Crystal record: Ga7N2P2As3 (Cm)

The starting structure is that of GaAs (F-43m), with 2/7 of the As replaced by N and 2/7 of the As replaced by P in one ordered arrangement.

Method
r2SCAN: meta-GGA DFT, gave the structure
HSE06: hybrid DFT, relaxed for itself
PBEsol: plane-wave DFT, relaxed for itself

Computing times, on virtual CPUs of a shared Intel Xeon server
Method | k-points | One run
r2SCAN | 8×8×3 | 2.2 min on 6 CPUs
PBEsol | 8×8×3 | 4.1 min on 2 CPUs
r2SCAN (second run) | 8×8×3 | 3.1 min on 2 CPUs
r2SCANh | 4×4×2 | 3.3 min on 4 CPUs
HSE06 | 4×4×2 | 4.5 min on 2 CPUs
One run is the wall time to compute the 14-atom cell from scratch, at fixed geometry with those k-points, plus any analysis of its bands, orbitals and charges, which differs between methods. Semilocal runs correct the energies, forces and stresses of r2SCANh and HSE06 for a coarse k-mesh, and a single run's time leaves them out.

The formation energy's elemental references include orthorhombic P. The hardness isn't simulated, but is estimated as 0.151 times the shear modulus, by Teter's empirical rule. In tests on known covalent crystals, that was typically within 20% of the measured hardness, and at times 50% off. It leaves out the hardening of real samples by alloying, dopants and other defects. The HSE06 k-mesh is coarse, which can put its gap about 0.1 eV off.

Structure
The crystal is monoclinic (Cm). Its primitive cell in extended XYZ format, in Å:
14
Lattice="6.1483 -1.8729 0.0445 6.1483 1.8729 0.0445 -1.0373 0 11.0828" pbc="T T T"
N 11.081 0 6.927
N 2.333 0 8.172
P 4.472 0 3.774
P 1.155 0 2.011
Ga -0.845 0 10.988
Ga 6.727 0 3.294
Ga 0.852 0 6.71
Ga 8.138 0 9.133
Ga 3.425 0 1.662
Ga 10.205 0 5.168
Ga 4.277 0 7.697
As 5.768 0 9.629
As 7.765 0 5.468
As 10.129 0 0.319

Stability
At 0 K, PBEsol finds no imaginary vibration at the zone centre.

Properties
Property | r2SCAN | HSE06 | PBEsol
Band gap (eV) | 0.67 | 1.07 | 0.27
Formation energy (eV/atom) | −0.341 | −0.307 | −0.247
Volume per atom (Å³) | 18.24 | 18.32 | 18.15
Bulk modulus (GPa) | 95 | n/a | 92
Vickers hardness estimate (GPa) | 8.8 | n/a | 7.9

In r2SCAN the gap is direct; the valence edge is mainly As p and P p. The tight-binding model GFN1-xTB disagrees on the volume per atom, giving 19.91 Å³.